Crystal record: NaPuCO5 (P63/mmc)

This crystal was built from KPuCO5 (P63/mmc) by replacing K by Na.

How was it computed?
Structure relaxed by PBEsol in our DFT code. Also run on that structure: the hybrid HSE06 (VASP).

Computing times, on virtual CPUs of a shared AMD EPYC server
Method | k-points | One run
PBEsol (our DFT code) | 6×6×3 | 59 s on 1 CPU
r2SCAN (our DFT code) | 6×6×3 | 71 s on 1 CPU
mBEEF (VASP) | 6×6×3 | not given
HISS (our DFT code) | 3×3×2 | 30 s on 12 CPUs
HSE06 (VASP) | 3×3×2 | not given
One run is the wall time to compute the 16-atom cell from scratch, at fixed geometry with those k-points, plus any analysis of its bands, orbitals and charges, which differs between methods.

A machine-learned potential finds that this structure, once disturbed, distorts and gains at least 17 meV per atom. The formation energy's elemental references include diamond-cubic C. In compounds of U, Np and Pu the orbital moment opposes the spin and is usually the larger, so a spin moment doesn't compare with a measured moment. Spin-orbit coupling is strong in a 5f shell, and a method leaves it out unless its name or settings say otherwise. Spin-orbit coupling splits 5f bands by about 1 eV, so the gaps, masses and densities of states of a method without it are rough. Energies that count from Pu use its fcc form with parallel spins, and not the stable α phase. PBEsol: Without a Hubbard U, the 5f levels lie too near the Fermi level, and PBEsol's volumes for magnetic 5f compounds are typically 4 to 5% below the measured ones. HSE06: A partly filled 5f shell can settle in one of several states, which need not be the lowest, nor the same in every cell. Bulk NaPuCO5 was computed with parallel spins. At its relaxed geometry under PBEsol, one antiparallel start ends within 15 meV per magnetic atom, so the true order is left open.

What does the calculation predict?
Property | Method and value
Band gap (eV) | PBEsol gives 0.70, HSE06 gives 4.42
Formation energy (eV/atom) | PBEsol gives −2.256
Spin moment per atom (μB) | PBEsol gives 0.38, HSE06 gives 0.38
Volume per atom (Å³) | PBEsol gives 12.67

In PBEsol the valence edge is mainly Pu f; the conduction edge is mainly Pu f. The machine-learned potential MACE-MPA-0 disagrees on the volume per atom, giving 14.31 Å³. The hybrid HISS in our DFT code disagrees on the band gap, giving 6.02 eV.

What is known of its stability?
At 0 K, PBEsol finds it unstable, with imaginary vibration at the zone centre (down to 57i cm⁻¹).

Where are the atoms?
The crystal is hexagonal, P63/mmc (No. 194), with a = 5.016 Å, c = 9.301 Å. Its sites are C 2d (2/3, 1/3, 1/4); O 4f (1/3, 2/3, 0.056), 6h (0.3705, 0.1852, 1/4); Na 2a (0, 0, 0); Pu 2c (1/3, 2/3, 1/4).